Relaxed structures: Hg3ZnTe4

Films of Hg3ZnTe4 with (11-20) faces were cut to different thicknesses. Each has the bulk's composition, and bare surfaces. Indices refer to the conventional cell of the ordered crystal (R3m). On the cubic axes of the simpler crystal in which Zn and Hg aren't told apart, (11-20) is of the type {110}. The in-plane lattice was held at the bulk's, and all atoms relaxed.

The (11-20) surface of Hg3ZnTe4 (R3m), 4.5 Å film, relaxed in r2SCAN:
16
Lattice="15.1849 0.0048 0 -1.3749 7.7865 0 0 0 15.2632" pbc="T T F"
Te 0.781 1.732 6.178
Te 7.826 5.506 6.213
Te 3.599 7.515 6.182
Te 11.683 3.617 6.459
Hg 3.373 1.775 7.242
Hg 6.195 7.551 7.222
Hg 14.351 3.704 7.334
Zn 10.198 5.605 7.277
Hg 13.663 7.598 7.929
Zn 10.885 1.712 7.987
Hg 6.882 3.658 8.041
Hg 2.686 5.668 8.021
Te 10.996 7.511 8.804
Te 8.514 1.613 9.051
Te 4.287 3.621 9.082
Te 0.093 5.625 9.085

The (11-20) surface of Hg3ZnTe4 (R3m), 4.5 Å film, relaxed in PBEsol:
16
Lattice="15.0131 -0.0041 0 -1.3638 7.724 0 0 0 15.2632" pbc="T T F"
Te 0.767 1.711 6.188
Te 7.731 5.454 6.217
Te 3.551 7.451 6.188
Te 11.548 3.583 6.441
Hg 3.337 1.76 7.241
Hg 6.125 7.488 7.218
Hg 14.185 3.667 7.324
Zn 10.085 5.557 7.285
Hg 13.503 7.529 7.939
Zn 10.767 1.695 7.979
Hg 6.807 3.626 8.045
Hg 2.655 5.622 8.022
Te 10.866 7.445 8.823
Te 8.413 1.592 9.046
Te 4.233 3.589 9.075
Te 0.085 5.573 9.075

The (11-20) surface of Hg3ZnTe4 (R3m), 6.8 Å film, relaxed in r2SCAN:
24
Lattice="15.1849 0.0048 0 -1.3749 7.7865 0 0 0 17.5263" pbc="T T F"
Te 0.645 1.465 6.248
Te 3.492 7.303 6.222
Te 7.805 5.356 6.254
Te 11.554 3.448 6.496
Hg 6.17 7.503 6.915
Hg 3.322 1.728 6.955
Hg 14.275 3.646 7.008
Zn 10.236 5.606 7.124
Hg 0.088 0.289 8.763
Te 8.456 1.616 8.763
Zn 11.068 2.135 8.763
Te 4.32 3.618 8.763
Hg 7.175 4.205 8.763
Te 0.121 5.565 8.763
Hg 2.977 6.195 8.763
Te 11.004 7.494 8.763
Zn 10.236 5.606 10.402
Hg 14.275 3.646 10.518
Hg 3.322 1.728 10.571
Hg 6.17 7.503 10.611
Te 11.554 3.448 11.03
Te 0.645 1.465 11.278
Te 7.805 5.356 11.273
Te 3.492 7.303 11.305

The (11-20) surface of Hg3ZnTe4 (R3m), 6.8 Å film, relaxed in PBEsol:
24
Lattice="15.0131 -0.0041 0 -1.3638 7.724 0 0 0 17.5263" pbc="T T F"
Te 3.444 7.235 6.245
Te 0.639 1.448 6.27
Te 7.707 5.298 6.274
Te 11.419 3.416 6.502
Hg 6.099 7.437 6.936
Hg 3.294 1.711 6.975
Hg 14.12 3.606 7.024
Zn 10.117 5.56 7.15
Hg 0.068 0.282 8.763
Te 8.367 1.601 8.763
Zn 10.956 2.135 8.763
Te 4.27 3.596 8.763
Hg 7.09 4.149 8.763
Te 0.108 5.531 8.763
Hg 2.922 6.125 8.763
Te 10.877 7.452 8.763
Zn 10.117 5.56 10.376
Hg 14.12 3.606 10.502
Hg 3.294 1.711 10.551
Hg 6.099 7.437 10.59
Te 11.419 3.416 11.024
Te 0.639 1.448 11.256
Te 7.707 5.298 11.252
Te 3.444 7.235 11.281

The (11-20) surface of Hg3ZnTe4 (R3m), 9.1 Å film, relaxed in r2SCAN:
32
Lattice="15.1849 0.0048 0 -1.3749 7.7865 0 0 0 19.7895" pbc="T T F"
Te 0.686 1.573 6.134
Te 7.828 5.476 6.132
Te 3.594 7.454 6.092
Te 11.581 3.465 6.54
Hg 3.313 1.705 7.094
Hg 6.217 7.554 7.093
Hg 14.285 3.618 7.211
Zn 10.186 5.567 7.22
Hg 2.803 5.809 8.159
Hg 6.961 3.911 8.26
Hg 13.762 7.736 8.259
Zn 11.035 2.077 8.699
Te 10.97 7.443 8.849
Te 8.44 1.598 8.988
Te 4.251 3.533 8.951
Te 0.1 5.493 8.984
Te 0.788 1.6 10.806
Te 7.752 5.491 10.802
Te 3.564 7.426 10.838
Te 11.657 3.55 10.941
Zn 10.348 5.97 11.091
Hg 7.648 0.018 11.529
Hg 14.449 3.843 11.531
Hg 3.49 1.915 11.63
Zn 10.873 1.674 12.569
Hg 13.597 7.511 12.578
Hg 6.905 3.661 12.697
Hg 2.625 5.598 12.696
Te 10.893 7.359 13.249
Te 8.515 1.583 13.657
Te 4.281 3.561 13.698
Te -0.001 5.466 13.655

The (11-20) surface of Hg3ZnTe4 (R3m), 9.1 Å film, relaxed in PBEsol:
32
Lattice="15.0131 -0.0041 0 -1.3638 7.724 0 0 0 19.7895" pbc="T T F"
Te 0.655 1.517 6.171
Te 7.724 5.38 6.18
Te 3.51 7.317 6.154
Te 11.437 3.419 6.55
Hg 3.268 1.664 7.074
Hg 6.12 7.453 7.075
Hg 14.127 3.571 7.191
Zn 10.073 5.515 7.249
Hg 14.976 0.057 8.428
Hg 6.937 3.933 8.409
Hg 2.808 5.866 8.397
Zn 10.93 2.053 8.714
Te 8.349 1.554 8.949
Te 4.205 3.485 8.917
Te 10.835 7.381 8.874
Te 0.067 5.454 8.96
Te 0.749 1.592 10.83
Te 7.667 5.416 10.84
Te 11.517 3.519 10.916
Te 3.523 7.347 10.872
Zn 10.249 5.915 11.075
Hg 7.619 0.071 11.381
Hg 3.49 2.004 11.393
Hg 14.294 3.919 11.362
Zn 10.755 1.653 12.541
Hg 13.445 7.433 12.599
Hg 6.802 3.591 12.715
Hg 2.586 5.526 12.716
Te 10.755 7.281 13.239
Te 8.406 1.518 13.609
Te 4.192 3.455 13.636
Te -0.027 5.379 13.618

The (11-20) surface of Hg3ZnTe4 (R3m), 11.3 Å film, relaxed in r2SCAN:
40
Lattice="15.1849 0.0048 0 -1.3749 7.7865 0 0 0 22.0526" pbc="T T F"
Te 3.51 7.293 6.127
Te 0.616 1.418 6.176
Te 7.832 5.366 6.193
Te 11.533 3.414 6.579
Hg 6.16 7.458 6.931
Hg 3.275 1.637 6.952
Hg 14.261 3.549 7.063
Zn 10.198 5.555 7.236
Hg 2.879 6.009 8.539
Hg 15.154 0.15 8.605
Hg 7.095 4.045 8.562
Te 4.278 3.53 8.725
Te 8.451 1.552 8.77
Zn 11.056 2.063 8.795
Te 0.065 5.497 8.761
Te 10.955 7.428 8.875
Hg 7.647 0.031 11.026
Te 0.692 1.535 11.026
Hg 3.498 2.04 11.026
Te 11.611 3.489 11.026
Hg 14.428 3.984 11.026
Te 7.766 5.4 11.026
Zn 10.376 5.928 11.026
Te 3.497 7.337 11.026
Te 10.955 7.428 13.178
Te 8.451 1.552 13.283
Zn 11.056 2.063 13.257
Te 4.278 3.53 13.327
Te 0.065 5.497 13.292
Hg 15.154 0.15 13.447
Hg 7.095 4.045 13.491
Hg 2.879 6.009 13.514
Zn 10.198 5.555 14.816
Hg 14.261 3.549 14.989
Hg 3.275 1.637 15.1
Hg 6.16 7.458 15.121
Te 11.533 3.414 15.473
Te 0.616 1.418 15.876
Te 7.832 5.366 15.86
Te 3.51 7.293 15.925

The (11-20) surface of Hg3ZnTe4 (R3m), 11.3 Å film, relaxed in PBEsol:
40
Lattice="15.0131 -0.0041 0 -1.3638 7.724 0 0 0 22.0526" pbc="T T F"
Te 0.611 1.404 6.218
Te 7.731 5.306 6.231
Te 3.461 7.224 6.171
Te 11.391 3.377 6.605
Hg 3.251 1.624 6.986
Hg 6.09 7.394 6.966
Hg 14.099 3.512 7.091
Zn 10.077 5.508 7.278
Hg 14.983 0.143 8.632
Hg 7.011 4.004 8.594
Hg 2.834 5.954 8.569
Te 8.354 1.535 8.791
Zn 10.938 2.047 8.817
Te 4.226 3.504 8.752
Te 0.053 5.455 8.784
Te 10.829 7.374 8.9
Hg 7.565 0.027 11.026
Te 0.686 1.519 11.026
Hg 3.464 2.018 11.026
Te 11.48 3.459 11.026
Hg 14.272 3.937 11.026
Te 7.673 5.351 11.026
Zn 10.263 5.875 11.026
Te 3.451 7.273 11.026
Zn 10.938 2.047 13.236
Te 10.829 7.374 13.152
Te 8.354 1.535 13.262
Te 4.226 3.504 13.301
Te 0.053 5.455 13.269
Hg 14.983 0.143 13.421
Hg 7.011 4.004 13.459
Hg 2.834 5.954 13.483
Zn 10.077 5.508 14.775
Hg 14.099 3.512 14.961
Hg 3.251 1.624 15.067
Hg 6.09 7.394 15.087
Te 11.391 3.377 15.447
Te 0.611 1.404 15.834
Te 7.731 5.306 15.822
Te 3.461 7.224 15.882
